Computed properties of TiWCo3 (Cc)

This crystal was built from Ta2Co3 (Fdd2) by replacing 50% of the Ta by W in an ordered pattern, then replacing Ta by Ti.

Method
We optimised the atoms and lattice with plane-wave PBEsol, keeping the symmetry. We then ran the hybrid HSE06 on the result. For comparison we relaxed it with the machine-learned potential PET-OMat-S and r2SCAN.

Computing times, on virtual CPUs of a shared AMD EPYC server
Method | k-points | One run
PBEsol | 7×7×7 | 1.8 min on 1 CPU
r2SCAN | 7×7×7 | 1.7 min on 1 CPU
HISS | 7×7×7 | 3.7 min on 8 CPUs
HSE06 | 7×7×7 | 98 s on 8 CPUs
PET-OMat-S | n/a | under 1 s on 1 CPU
One run is the wall time to compute the 10-atom cell from scratch, at fixed geometry with those k-points, plus any analysis of its bands, orbitals and charges, which differs between methods.

The properties listed below are for a state with no moment on Co. HSE06 tends to make a metal's bands too wide and its moments too large, so a GGA is often nearer to measurement. The density of states is a broadened average over interpolated bands, and can be 20% or more from the value at the Fermi level itself.

Structure
The crystal is monoclinic, Cc (No. 9), with a = 5.215 Å, b = 8.101 Å, c = 6.344 Å, β = 114.0°. Its sites are Co 4a (0.484, 0.373, 0.500), 4a (0.457, 0.177, 0.214), 4a (0.246, 0.069, 0.786); Ti 4a (0.072, 0.200, 0.402); W 4a (0.177, 0.450, 0.097).

Stability
At 0 K, PET-OMat-S finds no imaginary vibration in a supercell of 80 atoms.

Properties
Method | Formation energy (eV/atom) | Volume per atom (Å³) | Bulk modulus (GPa) | Density of states at E_F (states/eV per atom)
PBEsol | −0.145 | 12.24 | n/a | 0.93
HSE06 | n/a | n/a | n/a | 0.55
PET-OMat-S | −0.111 | 12.69 | 217 | n/a
r2SCAN | 0.042 | 12.39 | n/a | 0.88

It has no band gap in PBEsol. It has none in HISS or HSE06 either.